Relaxed structures: Nb2V2CN3

A uniaxial stress strained Nb2V2CN3 along [001]. Positive strain is tensile. Indices refer to the conventional cell of the ordered crystal (Imm2). The atoms and the rest of the lattice relaxed, so that the only stress is the imposed one.

Nb2V2CN3 (Imm2), relaxed in r2SCAN+rVV10 (our DFT code):
{"group": "Imm2", "cell": {"a": 2.881, "b": 11.018, "c": 4.956}, "sites": [["C", "2a", 0, 0, 0.6785], ["N", "2b", 0, 0.5, 0.6577], ["N", "4d", 0, 0.2471, 0.6676], ["Nb", "4d", 0, 0.1271, 0.3331], ["V", "4d", 0, 0.3785, 0.3312]]}

Nb2V2CN3 (Imm2), -3% uniaxial strain along [001], relaxed in r2SCAN (our DFT code):
{"group": "Imm2", "cell": {"a": 2.924, "b": 11.058, "c": 4.818}, "sites": [["C", "2a", 0, 0, 0.681], ["N", "2b", 0, 0.5, 0.6594], ["N", "4d", 0, 0.2479, 0.6686], ["Nb", "4d", 0, 0.1269, 0.3313], ["V", "4d", 0, 0.3785, 0.33]]}

Nb2V2CN3 (Imm2), -3% uniaxial strain along [001], relaxed in PBEsol (VASP):
{"group": "Imm2", "cell": {"a": 2.903, "b": 11.004, "c": 4.784}, "sites": [["C", "2a", 0, 0, 0.6813], ["N", "2b", 0, 0.5, 0.6585], ["N", "4d", 0, 0.2476, 0.6689], ["Nb", "4d", 0, 0.1267, 0.3306], ["V", "4d", 0, 0.3777, 0.3306]]}

Nb2V2CN3 (Imm2), -1.5% uniaxial strain along [001], relaxed in r2SCAN (our DFT code):
{"group": "Imm2", "cell": {"a": 2.905, "b": 11.046, "c": 4.893}, "sites": [["C", "2a", 0, 0, 0.6795], ["N", "2b", 0, 0.5, 0.6586], ["N", "4d", 0, 0.2475, 0.668], ["Nb", "4d", 0, 0.127, 0.3324], ["V", "4d", 0, 0.3786, 0.3306]]}

Nb2V2CN3 (Imm2), -1.5% uniaxial strain along [001], relaxed in PBEsol (VASP):
{"group": "Imm2", "cell": {"a": 2.884, "b": 10.99, "c": 4.858}, "sites": [["C", "2a", 0, 0, 0.6799], ["N", "2b", 0, 0.5, 0.6577], ["N", "4d", 0, 0.2473, 0.6682], ["Nb", "4d", 0, 0.1268, 0.3317], ["V", "4d", 0, 0.3778, 0.3313]]}

Nb2V2CN3 (Imm2), +1.5% uniaxial strain along [001], relaxed in r2SCAN (our DFT code):
{"group": "Imm2", "cell": {"a": 2.872, "b": 11.017, "c": 5.042}, "sites": [["C", "2a", 0, 0, 0.6772], ["N", "2b", 0, 0.5, 0.6577], ["N", "4d", 0, 0.2467, 0.6673], ["Nb", "4d", 0, 0.1272, 0.334], ["V", "4d", 0, 0.3788, 0.3313]]}

Nb2V2CN3 (Imm2), +1.5% uniaxial strain along [001], relaxed in PBEsol (VASP):
{"group": "Imm2", "cell": {"a": 2.852, "b": 10.96, "c": 5.006}, "sites": [["C", "2a", 0, 0, 0.6775], ["N", "2b", 0, 0.5, 0.6566], ["N", "4d", 0, 0.2466, 0.6673], ["Nb", "4d", 0, 0.1271, 0.3334], ["V", "4d", 0, 0.3781, 0.3322]]}

Nb2V2CN3 (Imm2), +3% uniaxial strain along [001], relaxed in r2SCAN (our DFT code):
{"group": "Imm2", "cell": {"a": 2.859, "b": 11.002, "c": 5.116}, "sites": [["C", "2a", 0, 0, 0.324], ["N", "2b", 0, 0.5, 0.3425], ["N", "4d", 0, 0.2463, 0.3327], ["Nb", "4d", 0, 0.1274, 0.6653], ["V", "4d", 0, 0.379, 0.6687]]}

Nb2V2CN3 (Imm2), +3% uniaxial strain along [001], relaxed in PBEsol (VASP):
{"group": "Imm2", "cell": {"a": 2.838, "b": 10.943, "c": 5.08}, "sites": [["C", "2a", 0, 0, 0.6762], ["N", "2b", 0, 0.5, 0.6564], ["N", "4d", 0, 0.2462, 0.6672], ["Nb", "4d", 0, 0.1272, 0.334], ["V", "4d", 0, 0.3782, 0.3325]]}

Nb2V2CN3 (Imm2), +3% uniaxial strain along [001], relaxed in r2SCAN+rVV10 (our DFT code):
{"group": "Imm2", "cell": {"a": 2.853, "b": 10.987, "c": 5.105}, "sites": [["C", "2a", 0, 0, 0.3238], ["N", "2b", 0, 0.5, 0.3428], ["N", "4d", 0, 0.2463, 0.3328], ["Nb", "4d", 0, 0.1274, 0.6655], ["V", "4d", 0, 0.3789, 0.6684]]}

Nb2V2CN3 (Imm2), +3% uniaxial strain along [001], other dimensions held, relaxed in r2SCAN (our DFT code):
{"group": "Imm2", "cell": {"a": 2.888, "b": 11.032, "c": 5.116}, "sites": [["C", "2a", 0, 0, 0.6763], ["N", "2b", 0, 0.5, 0.6584], ["N", "4d", 0, 0.2467, 0.6671], ["Nb", "4d", 0, 0.1274, 0.3345], ["V", "4d", 0, 0.3791, 0.331]]}

Nb2V2CN3 (Imm2), +3% uniaxial strain along [001], other dimensions held, relaxed in PBEsol (VASP):
{"group": "Imm2", "cell": {"a": 2.867, "b": 10.976, "c": 5.08}, "sites": [["C", "2a", 0, 0, 0.6766], ["N", "2b", 0, 0.5, 0.6572], ["N", "4d", 0, 0.2465, 0.6671], ["Nb", "4d", 0, 0.1273, 0.3338], ["V", "4d", 0, 0.3783, 0.3322]]}
